Relaxed structures: Sn3GeTe4

In Sn3GeTe4, every Te atom was replaced by S or Se. Each began in the structure of Sn3GeTe4, and the atoms and the lattice relaxed within its symmetry.

Sn3GeTe4 (R3m), relaxed in PBEsol (VASP):
{"group": "R3m", "cell": {"a": 8.783, "c": 10.891}, "sites": [["Ge", "3a", 0, 0, 0.5155], ["Sn", "9b", 0.1668, 0.3337, 0.8253], ["Te", "3a", 0, 0, 0.9817], ["Te", "9b", 0.1709, 0.3419, 0.3143]]}

Sn3GeSe4 (R3m), relaxed in PBEsol (VASP):
{"group": "R3m", "cell": {"a": 8.336, "c": 10.299}, "sites": [["Ge", "3a", 0, 0, 0.5172], ["Se", "3a", 0, 0, 0.9849], ["Se", "9b", 0.175, 0.3501, 0.3124], ["Sn", "9b", 0.0006, 0.5003, 0.4922]]}
